Relaxed structures: ZnCdO4

In ZnCdO4, every O atom was replaced by S or Se. Each began in the structure of ZnCdO4, and the atoms and the lattice relaxed within its symmetry.

ZnCdO4 (P21/c), relaxed in r2SCAN (VASP):
{"group": "P2_1/c", "cell": {"a": 5.094, "b": 5.099, "c": 5.105, "beta": 90.88}, "sites": [["Cd", "2a", 0, 0, 0], ["O", "4e", 0.1046, 0.5707, 0.0766], ["O", "4e", 0.4367, 0.0958, 0.0923], ["Zn", "2d", 0.5, 0, 0.5]]}

ZnCdO4 (P21/c), relaxed in SCAN+rVV10 (VASP):
{"group": "P2_1/c", "cell": {"a": 5.075, "b": 5.068, "c": 5.075, "beta": 91.05}, "sites": [["Cd", "2a", 0, 0, 0], ["O", "4e", 0.1061, 0.0707, 0.5771], ["O", "4e", 0.4367, 0.5968, 0.593], ["Zn", "2d", 0.5, 0, 0.5]]}

ZnCdO4 (P21/c), relaxed in BLYP (SIESTA):
{"group": "P2_1/c", "cell": {"a": 5.226, "b": 5.243, "c": 5.249, "beta": 90.59}, "sites": [["Cd", "2a", 0, 0, 0], ["O", "4e", 0.1021, 0.5733, 0.0776], ["O", "4e", 0.4338, 0.095, 0.0921], ["Zn", "2d", 0.5, 0, 0.5]]}

ZnCdS4 (P21/c), relaxed in r2SCAN (VASP):
{"group": "P2_1/c", "cell": {"a": 6.136, "b": 6.154, "c": 6.15, "beta": 90.57}, "sites": [["Cd", "2a", 0, 0, 0], ["S", "4e", 0.1123, 0.0869, 0.5914], ["S", "4e", 0.4176, 0.6059, 0.6023], ["Zn", "2d", 0.5, 0, 0.5]]}

ZnCdS4 (P21/c), relaxed in SCAN+rVV10 (VASP):
{"group": "P2_1/c", "cell": {"a": 6.103, "b": 6.118, "c": 6.109, "beta": 90.67}, "sites": [["Cd", "2a", 0, 0, 0], ["S", "4e", 0.1133, 0.0872, 0.5918], ["S", "4e", 0.4177, 0.6066, 0.603], ["Zn", "2d", 0.5, 0, 0.5]]}

ZnCdSe4 (P21/c), relaxed in r2SCAN (VASP):
{"group": "P2_1/c", "cell": {"a": 6.48, "b": 6.502, "c": 6.498, "beta": 90.56}, "sites": [["Cd", "2a", 0, 0, 0], ["Se", "4e", 0.1205, 0.0948, 0.5999], ["Se", "4e", 0.4094, 0.6144, 0.6102], ["Zn", "2d", 0.5, 0, 0.5]]}

ZnCdSe4 (P21/c), relaxed in SCAN+rVV10 (VASP):
{"group": "P2_1/c", "cell": {"a": 6.441, "b": 6.469, "c": 6.464, "beta": 90.54}, "sites": [["Cd", "2a", 0, 0, 0], ["Se", "4e", 0.1215, 0.0951, 0.6004], ["Se", "4e", 0.4092, 0.6152, 0.611], ["Zn", "2d", 0.5, 0, 0.5]]}

ZnCdSe4 (P21/c), relaxed in BLYP (SIESTA):
{"group": "P2_1/c", "cell": {"a": 6.712, "b": 6.771, "c": 6.798, "beta": 90.52}, "sites": [["Cd", "2a", 0, 0, 0], ["Se", "4e", 0.1198, 0.5972, 0.1015], ["Se", "4e", 0.4065, 0.1146, 0.1099], ["Zn", "2d", 0.5, 0, 0.5]]}
